Relaxed structures: ZrTi2WC4

In ZrTi2WC4, a fraction x of the Ti atoms was replaced by Ta. Every composition used one cell of 8 atoms with 2 of these sites, and the atoms and the lattice relaxed.

ZrTi2WC4 (C2/m), relaxed in BEEF-vdW (VASP):
{"group": "C2/m", "cell": {"a": 10.369, "b": 3.139, "c": 5.446, "beta": 100.27}, "sites": [["C", "4i", 0.127, 0.5, 0.886], ["C", "4i", 0.1303, 0, 0.365], ["Ti", "4i", 0.2479, 0, 0.7528], ["W", "2a", 0, 0, 0], ["Zr", "2d", 0, 0.5, 0.5]]}

ZrTaTiWC4 (Cm), relaxed in PBEsol (our DFT code):
{"group": "Cm", "cell": {"a": 10.392, "b": 3.132, "c": 5.427, "beta": 100.12}, "sites": [["C", "2a", 0.1259, 0.5, 0.8879], ["C", "2a", 0.1301, 0, 0.3648], ["C", "2a", 0.3701, 0.5, 0.6314], ["C", "2a", 0.3736, 0, 0.116], ["Ta", "2a", 0.2475, 0, 0.7489], ["Ti", "2a", 0.2514, 0.5, 0.2466], ["W", "2a", 0.003, 0, 0.0058], ["Zr", "2a", 0.4984, 0, 0.4987]]}

ZrTaTiWC4 (Cm), relaxed in BEEF-vdW (VASP):
{"group": "Cm", "cell": {"a": 10.485, "b": 3.16, "c": 5.476, "beta": 100.11}, "sites": [["C", "2a", 0.1261, 0.5, 0.8876], ["C", "2a", 0.1299, 0, 0.3651], ["C", "2a", 0.3699, 0.5, 0.6312], ["C", "2a", 0.3736, 0, 0.1159], ["Ta", "2a", 0.2476, 0, 0.7487], ["Ti", "2a", 0.2511, 0.5, 0.246], ["W", "2a", 0.0037, 0, 0.0068], ["Zr", "2a", 0.4981, 0, 0.4987]]}

ZrTaTiWC4 (Cm), relaxed in HISS (our DFT code):
{"group": "Cm", "cell": {"a": 10.379, "b": 3.131, "c": 5.414, "beta": 100.09}, "sites": [["C", "2a", 0.1271, 0.5, 0.8835], ["C", "2a", 0.1299, 0, 0.3691], ["C", "2a", 0.3699, 0.5, 0.6354], ["C", "2a", 0.3737, 0, 0.1117], ["Ta", "2a", 0.2532, 0.5, 0.2497], ["Ti", "2a", 0.2486, 0, 0.7536], ["W", "2a", 0.4956, 0.5, 0.9949], ["Zr", "2a", 0.0021, 0.5, 0.5021]]}

ZrTaTiWC4 (Cm), relaxed in HSE06 (our DFT code):
{"group": "Cm", "cell": {"a": 10.411, "b": 3.14, "c": 5.431, "beta": 100.09}, "sites": [["C", "2a", 0.1269, 0.5, 0.8835], ["C", "2a", 0.1299, 0, 0.3691], ["C", "2a", 0.37, 0.5, 0.6353], ["C", "2a", 0.3738, 0, 0.1119], ["Ta", "2a", 0.2531, 0.5, 0.2504], ["Ti", "2a", 0.2485, 0, 0.7536], ["W", "2a", 0.4958, 0.5, 0.9945], ["Zr", "2a", 0.002, 0.5, 0.5017]]}

ZrTa2WC4 (C2/m), relaxed in BEEF-vdW (VASP):
{"group": "C2/m", "cell": {"a": 10.565, "b": 3.178, "c": 5.52, "beta": 100.01}, "sites": [["C", "4i", 0.1256, 0.5, 0.8837], ["C", "4i", 0.1296, 0, 0.3686], ["Ta", "4i", 0.2497, 0, 0.7524], ["W", "2a", 0, 0, 0], ["Zr", "2d", 0, 0.5, 0.5]]}
